Relaxed structures: FeSn2

In FeSn2, one Fe atom in 8 was replaced by Na, Rh or Re. All runs used one cell of 24 atoms, in which the atoms and the lattice relaxed.

Na substituting for Fe in FeSn2 (I4/mcm), 1 in 8, spin-polarized, not the ground state, relaxed in r2SCAN:
{"group": "I422", "cell": {"a": 9.526, "c": 10.841}, "sites": [["Fe", "2a", 0, 0, 0], ["Fe", "4c", 0, 0.5, 0], ["Fe", "4d", 0, 0.5, 0.25], ["Fe", "4e", 0, 0, 0.2315], ["Na", "2b", 0, 0, 0.5], ["Sn", "16k", 0.0882, 0.2604, 0.3643], ["Sn", "16k", 0.0898, 0.2541, 0.8774]]}

Na substituting for Fe in FeSn2 (I4/mcm), 1 in 8, spin-polarized, not the ground state, relaxed in PBEsol:
{"group": "I422", "cell": {"a": 9.199, "c": 10.734}, "sites": [["Fe", "2a", 0, 0, 0], ["Fe", "4c", 0, 0.5, 0], ["Fe", "4d", 0, 0.5, 0.25], ["Fe", "4e", 0, 0, 0.2366], ["Na", "2b", 0, 0, 0.5], ["Sn", "16k", 0.0859, 0.2588, 0.3645], ["Sn", "16k", 0.0895, 0.2508, 0.8766]]}

Rh substituting for Fe in FeSn2 (I4/mcm), 1 in 8, spin-polarized, not the ground state, relaxed in r2SCAN:
{"group": "I422", "cell": {"a": 9.362, "c": 10.685}, "sites": [["Fe", "2a", 0, 0, 0], ["Fe", "4c", 0, 0.5, 0], ["Fe", "4d", 0, 0.5, 0.25], ["Fe", "4e", 0, 0, 0.239], ["Rh", "2b", 0, 0, 0.5], ["Sn", "16k", 0.0888, 0.2499, 0.3746], ["Sn", "16k", 0.0891, 0.251, 0.8762]]}

Rh substituting for Fe in FeSn2 (I4/mcm), 1 in 8, spin-polarized, not the ground state, relaxed in PBEsol:
{"group": "I422", "cell": {"a": 9.092, "c": 10.605}, "sites": [["Fe", "2a", 0, 0, 0], ["Fe", "4c", 0, 0.5, 0], ["Fe", "4d", 0, 0.5, 0.25], ["Fe", "4e", 0, 0, 0.236], ["Rh", "2b", 0, 0, 0.5], ["Sn", "16k", 0.0858, 0.2497, 0.371], ["Sn", "16k", 0.0889, 0.2513, 0.8762]]}

Rh substituting for Fe in FeSn2 (I4/mcm), 1 in 8, spin-polarized, not the ground state, relaxed in HSE06:
{"group": "I422", "cell": {"a": 9.487, "c": 10.738}, "sites": [["Fe", "2a", 0, 0, 0], ["Fe", "4c", 0, 0.5, 0], ["Fe", "4d", 0, 0.5, 0.25], ["Fe", "4e", 0, 0, 0.2431], ["Rh", "2b", 0, 0, 0.5], ["Sn", "16k", 0.0874, 0.2513, 0.8763], ["Sn", "16k", 0.0902, 0.2483, 0.3778]]}

Re substituting for Fe in FeSn2 (I4/mcm), 1 in 8, spin-polarized, not the ground state, relaxed in r2SCAN:
{"group": "I422", "cell": {"a": 9.365, "c": 10.648}, "sites": [["Fe", "2a", 0, 0, 0], ["Fe", "4c", 0, 0.5, 0], ["Fe", "4d", 0, 0.5, 0.25], ["Fe", "4e", 0, 0, 0.2429], ["Re", "2b", 0, 0, 0.5], ["Sn", "16k", 0.0892, 0.2506, 0.8765], ["Sn", "16k", 0.0895, 0.25, 0.3758]]}

Re substituting for Fe in FeSn2 (I4/mcm), 1 in 8, spin-polarized, not the ground state, relaxed in PBEsol:
{"group": "I422", "cell": {"a": 9.155, "c": 10.533}, "sites": [["Fe", "2a", 0, 0, 0], ["Fe", "4c", 0, 0.5, 0], ["Fe", "4d", 0, 0.5, 0.25], ["Fe", "4e", 0, 0, 0.243], ["Re", "2b", 0, 0, 0.5], ["Sn", "16k", 0.0882, 0.2504, 0.8757], ["Sn", "16k", 0.0884, 0.2523, 0.3741]]}

Re substituting for Fe in FeSn2 (I4/mcm), 1 in 8, spin-polarized, not the ground state, relaxed in HSE06:
{"group": "I422", "cell": {"a": 9.469, "c": 10.807}, "sites": [["Fe", "2a", 0, 0, 0], ["Fe", "4c", 0, 0.5, 0], ["Fe", "4d", 0, 0.5, 0.25], ["Fe", "4e", 0, 0, 0.2441], ["Re", "2b", 0, 0, 0.5], ["Sn", "16k", 0.0903, 0.2483, 0.3791], ["Sn", "16k", 0.0906, 0.2502, 0.8755]]}
